Relaxed structures: HgAl2Se4

One point defect at a time was put into HgAl2Se4: Hg-on-Al antisite; Cu interstitial. The perfect cell has 28 atoms. Its lattice was held, and the atoms relaxed.

HgAl2Se4 (I41/amd), relaxed in PBE (VASP):
{"group": "I4_1/amd", "origin": 2, "cell": {"a": 7.778, "c": 11.0}, "sites": [["Al", "8d", 0, 0, 0.5], ["Hg", "4a", 0, 0.25, 0.875], ["Se", "16h", 0, 0.0294, 0.2648]]}

A neutral Hg-on-Al antisite in HgAl2Se4 (I41/amd), 28-atom cell, spin-polarized, relaxed in PBE (VASP):
{"group": "P2/m", "cell": {"a": 7.778, "b": 7.778, "c": 11.0, "beta": 90.0}, "sites": [["Al", "1b", 0, 0.5, 0], ["Al", "1e", 0.5, 0.5, 0], ["Al", "1g", 0.5, 0, 0.5], ["Al", "4o", 0.2587, 0.2499, 0.2454], ["Hg", "1c", 0, 0, 0.5], ["Hg", "2m", 0.2439, 0, 0.8774], ["Hg", "2n", 0.2441, 0.5, 0.6285], ["Se", "2m", 0.0451, 0, 0.2476], ["Se", "2m", 0.4793, 0, 0.2631], ["Se", "2n", 0.034, 0.5, 0.2349], ["Se", "2n", 0.4759, 0.5, 0.2315], ["Se", "4o", 0.251, 0.2817, 0.0128], ["Se", "4o", 0.2704, 0.2318, 0.4796]]}

A neutral Cu interstitial in HgAl2Se4 (I41/amd), 28-atom cell, relaxed in PBE (VASP):
29
Lattice="0 -5.5001 -5.5001 0 -5.5001 5.5001 -11.0002 0 0" pbc="T T T"
Se -9.775 -6.639 -4.258
Al -1.339 -6.821 -4.125
Se -3.938 -6.884 -3.94
Se -7.058 -3.913 -3.859
Hg -8.319 -8.178 -2.701
Se -3.913 -9.411 -1.586
Se -1.535 -6.982 -1.551
Se -9.478 -3.909 -1.489
Al -1.318 -9.552 -1.369
Al -4.119 -6.877 -1.354
Al -6.963 -4.201 -1.329
Al -9.633 -1.323 -1.32
Se -9.771 -9.736 -1.154
Se -6.698 -6.712 -1.166
Se -4.217 -4.264 -1.249
Hg -5.489 -10.71 0.023
Hg -10.987 -5.513 0.027
Cu -5.487 -2.534 0.037
Se -1.202 -9.734 1.21
Se -4.273 -6.713 1.22
Se -6.763 -4.266 1.303
Al -9.654 -9.551 1.425
Al -6.852 -6.879 1.407
Al -4.008 -4.202 1.385
Se -1.493 -3.908 1.544
Se -9.437 -6.981 1.606
Hg -2.656 -8.179 2.759
Se -7.034 -6.894 3.996
Se -1.197 -6.639 4.313
